Relaxed structures: InI

Films of InI with (010) faces were cut to different thicknesses. Each has the bulk's composition, and bare surfaces. The in-plane lattice was held at the bulk's, and all atoms relaxed.

The (010) surface of InI (Cmcm), 6.2 Å film, relaxed in PBEsol (VASP):
4
Lattice="4.6899 0 0 0 4.7436 0 0 0 16.7927" pbc="T T F"
In 1.172 2.372 6.617
I 3.517 0 6.992
I 1.172 2.372 9.801
In 3.517 0 10.175

The (010) surface of InI (Cmcm), 12.5 Å film, relaxed in PBEsol (VASP):
8
Lattice="4.6899 0 0 0 4.7436 0 0 0 23.0216" pbc="T T F"
In 1.172 2.372 6.573
I 3.517 0 7.07
I 1.172 2.372 9.74
In 3.517 0 10.284
In 1.172 0 12.738
I 3.517 2.372 13.281
I 1.172 0 15.951
In 3.517 2.372 16.449

The (010) surface of InI (Cmcm), 18.7 Å film, relaxed in PBEsol (VASP):
12
Lattice="4.6899 0 0 0 4.7436 0 0 0 29.2504" pbc="T T F"
In 1.172 2.372 6.57
I 3.517 0 7.069
I 1.172 2.372 9.738
In 3.517 0 10.283
In 1.172 0 12.726
I 3.517 2.372 13.316
I 1.172 0 15.935
In 3.517 2.372 16.525
In 1.172 2.372 18.967
I 3.517 0 19.512
I 1.172 2.372 22.182
In 3.517 0 22.68
